Relaxed structures: AgCu7

Films of AgCu7 with (100) faces were cut to different thicknesses. Each has the bulk's composition, and bare surfaces. The in-plane lattice was held at the bulk's, and all atoms relaxed.

AgCu7 (I4/mmm), relaxed in PBEsol:
{"group": "I4/mmm", "cell": {"a": 3.654, "c": 14.393}, "sites": [["Ag", "2b", 0, 0, 0.5], ["Cu", "2a", 0, 0, 0], ["Cu", "4e", 0, 0, 0.2502], ["Cu", "8g", 0, 0.5, 0.1311]]}

The (100) surface of AgCu7 (I4/mmm), 3.7 Å film, relaxed in r2SCAN:
16
Lattice="14.4542 0 0 0 3.6729 0 0 0 14.8271" pbc="T T F"
Ag 0 1.836 5.991
Cu 1.968 0 6.395
Cu 12.486 0 6.395
Cu 3.714 1.836 6.59
Cu 10.741 1.836 6.59
Cu 5.496 0 6.809
Cu 8.958 0 6.809
Cu 7.227 1.836 6.925
Cu 0 0 7.902
Cu 1.731 1.836 8.018
Cu 12.723 1.836 8.018
Cu 3.513 0 8.237
Cu 10.941 0 8.237
Cu 5.259 1.836 8.432
Cu 9.195 1.836 8.432
Ag 7.227 0 8.836

The (100) surface of AgCu7 (I4/mmm), 3.7 Å film, relaxed in PBEsol:
16
Lattice="14.393 0 0 0 3.6542 0 0 0 14.8271" pbc="T T F"
Ag 0 1.827 6.042
Cu 1.949 0 6.41
Cu 12.444 0 6.41
Cu 3.69 1.827 6.587
Cu 10.703 1.827 6.587
Cu 5.463 0 6.787
Cu 8.93 0 6.787
Cu 7.197 1.827 6.895
Cu 0 0 7.932
Cu 1.733 1.827 8.04
Cu 12.66 1.827 8.04
Cu 3.506 0 8.24
Cu 10.887 0 8.24
Cu 5.248 1.827 8.417
Cu 9.145 1.827 8.417
Ag 7.197 0 8.785

The (100) surface of AgCu7 (I4/mmm), 5.5 Å film, relaxed in r2SCAN:
24
Lattice="14.4542 0 0 0 3.6729 0 0 0 16.6541" pbc="T T F"
Ag 0 1.836 6.364
Cu 5.346 0 6.524
Cu 9.108 0 6.524
Cu 7.227 1.836 6.486
Cu 1.93 0 6.618
Cu 12.524 0 6.618
Cu 3.632 1.836 6.591
Cu 10.822 1.836 6.591
Cu 0 0 8.327
Cu 3.657 0 8.327
Ag 7.227 0 8.327
Cu 10.798 0 8.327
Cu 1.838 1.836 8.327
Cu 5.377 1.836 8.327
Cu 9.078 1.836 8.327
Cu 12.616 1.836 8.327
Cu 1.93 0 10.036
Cu 12.524 0 10.036
Cu 5.346 0 10.13
Cu 9.108 0 10.13
Cu 3.632 1.836 10.063
Cu 10.822 1.836 10.063
Cu 7.227 1.836 10.169
Ag 0 1.836 10.29

The (100) surface of AgCu7 (I4/mmm), 5.5 Å film, relaxed in PBEsol:
24
Lattice="14.393 0 0 0 3.6542 0 0 0 16.6541" pbc="T T F"
Ag 0 1.827 6.383
Cu 5.33 0 6.531
Cu 9.063 0 6.531
Cu 7.197 1.827 6.494
Cu 1.913 0 6.62
Cu 12.48 0 6.62
Cu 3.613 1.827 6.594
Cu 10.78 1.827 6.594
Cu 0 0 8.327
Cu 3.639 0 8.327
Ag 7.197 0 8.327
Cu 10.754 0 8.327
Cu 1.83 1.827 8.327
Cu 5.354 1.827 8.327
Cu 9.039 1.827 8.327
Cu 12.563 1.827 8.327
Cu 1.913 0 10.034
Cu 12.48 0 10.034
Cu 5.33 0 10.123
Cu 9.063 0 10.123
Cu 3.613 1.827 10.06
Cu 10.78 1.827 10.06
Cu 7.197 1.827 10.16
Ag 0 1.827 10.271

The (100) surface of AgCu7 (I4/mmm), 7.3 Å film, relaxed in r2SCAN:
32
Lattice="14.4542 0 0 0 3.6729 0 0 0 18.4812" pbc="T T F"
Ag 0 1.836 6.268
Cu 1.966 0 6.567
Cu 5.388 0 6.578
Cu 9.066 0 6.578
Cu 12.488 0 6.567
Cu 3.688 1.836 6.592
Cu 7.227 1.836 6.555
Cu 10.766 1.836 6.592
Cu 0 0 8.17
Cu 1.873 1.836 8.247
Cu 12.581 1.836 8.247
Cu 3.65 0 8.349
Cu 10.804 0 8.349
Ag 7.227 0 8.406
Cu 5.369 1.836 8.381
Cu 9.085 1.836 8.381
Cu 1.858 0 10.101
Cu 12.596 0 10.101
Ag 0 1.836 10.075
Cu 3.577 1.836 10.132
Cu 10.877 1.836 10.132
Cu 5.354 0 10.234
Cu 9.1 0 10.234
Cu 7.227 1.836 10.311
Cu 0 0 11.926
Cu 3.539 0 11.889
Cu 10.915 0 11.889
Cu 1.839 1.836 11.903
Cu 5.261 1.836 11.914
Cu 9.193 1.836 11.914
Cu 12.615 1.836 11.903
Ag 7.227 0 12.213

The (100) surface of AgCu7 (I4/mmm), 7.3 Å film, relaxed in PBEsol:
32
Lattice="14.393 0 0 0 3.6542 0 0 0 18.4812" pbc="T T F"
Ag 0 1.827 6.299
Cu 1.945 0 6.578
Cu 5.366 0 6.586
Cu 9.027 0 6.586
Cu 12.448 0 6.578
Cu 3.664 1.827 6.602
Cu 7.197 1.827 6.563
Cu 10.729 1.827 6.602
Cu 0 0 8.189
Cu 1.86 1.827 8.259
Cu 12.533 1.827 8.259
Cu 3.632 0 8.352
Ag 7.197 0 8.403
Cu 10.761 0 8.352
Cu 5.348 1.827 8.38
Cu 9.045 1.827 8.38
Cu 1.848 0 10.101
Cu 12.545 0 10.101
Ag 0 1.827 10.078
Cu 3.565 1.827 10.129
Cu 10.828 1.827 10.129
Cu 5.336 0 10.222
Cu 9.057 0 10.222
Cu 7.197 1.827 10.292
Cu 0 0 11.918
Cu 3.532 0 11.879
Cu 10.861 0 11.879
Cu 1.831 1.827 11.895
Cu 5.251 1.827 11.903
Cu 9.142 1.827 11.903
Cu 12.562 1.827 11.895
Ag 7.197 0 12.182

The (100) surface of AgCu7 (I4/mmm), 9.1 Å film, relaxed in r2SCAN:
40
Lattice="14.4542 0 0 0 3.6729 0 0 0 20.3082" pbc="T T F"
Ag 0 1.836 6.327
Cu 5.327 0 6.549
Cu 9.127 0 6.549
Cu 7.227 1.836 6.497
Cu 1.935 0 6.604
Cu 12.519 0 6.604
Cu 3.627 1.836 6.596
Cu 10.828 1.836 6.596
Cu 0 0 8.243
Cu 3.623 0 8.348
Ag 7.227 0 8.305
Cu 10.831 0 8.348
Cu 1.855 1.836 8.301
Cu 5.352 1.836 8.321
Cu 9.102 1.836 8.321
Cu 12.6 1.836 8.301
Cu 1.883 0 10.154
Cu 5.338 0 10.154
Cu 9.117 0 10.154
Cu 12.571 0 10.154
Ag 0 1.836 10.154
Cu 3.602 1.836 10.154
Cu 7.227 1.836 10.154
Cu 10.852 1.836 10.154
Cu 3.623 0 11.96
Ag 7.227 0 12.003
Cu 10.831 0 11.96
Cu 1.855 1.836 12.007
Cu 5.352 1.836 11.987
Cu 9.102 1.836 11.987
Cu 12.6 1.836 12.007
Cu 0 0 12.066
Cu 1.935 0 13.704
Cu 12.519 0 13.704
Cu 3.627 1.836 13.712
Cu 10.828 1.836 13.712
Cu 5.327 0 13.759
Cu 9.127 0 13.759
Cu 7.227 1.836 13.811
Ag 0 1.836 13.981

The (100) surface of AgCu7 (I4/mmm), 9.1 Å film, relaxed in PBEsol:
40
Lattice="14.393 0 0 0 3.6542 0 0 0 20.3082" pbc="T T F"
Ag 0 1.827 6.361
Cu 7.197 1.827 6.515
Cu 1.918 0 6.616
Cu 5.312 0 6.564
Cu 9.081 0 6.564
Cu 12.475 0 6.616
Cu 3.609 1.827 6.609
Cu 10.784 1.827 6.609
Cu 0 0 8.259
Ag 7.197 0 8.317
Cu 1.844 1.827 8.312
Cu 5.333 1.827 8.331
Cu 9.06 1.827 8.331
Cu 12.549 1.827 8.312
Cu 3.607 0 8.356
Cu 10.786 0 8.356
Cu 1.87 0 10.154
Cu 5.319 0 10.154
Cu 9.074 0 10.154
Cu 12.523 0 10.154
Ag 0 1.827 10.154
Cu 3.586 1.827 10.154
Cu 7.197 1.827 10.154
Cu 10.807 1.827 10.154
Cu 0 0 12.049
Cu 3.607 0 11.953
Ag 7.197 0 11.992
Cu 10.786 0 11.953
Cu 1.844 1.827 11.996
Cu 5.333 1.827 11.977
Cu 9.06 1.827 11.977
Cu 12.549 1.827 11.996
Cu 1.918 0 13.693
Cu 5.312 0 13.744
Cu 9.081 0 13.744
Cu 12.475 0 13.693
Cu 3.609 1.827 13.699
Cu 10.784 1.827 13.699
Cu 7.197 1.827 13.793
Ag 0 1.827 13.948
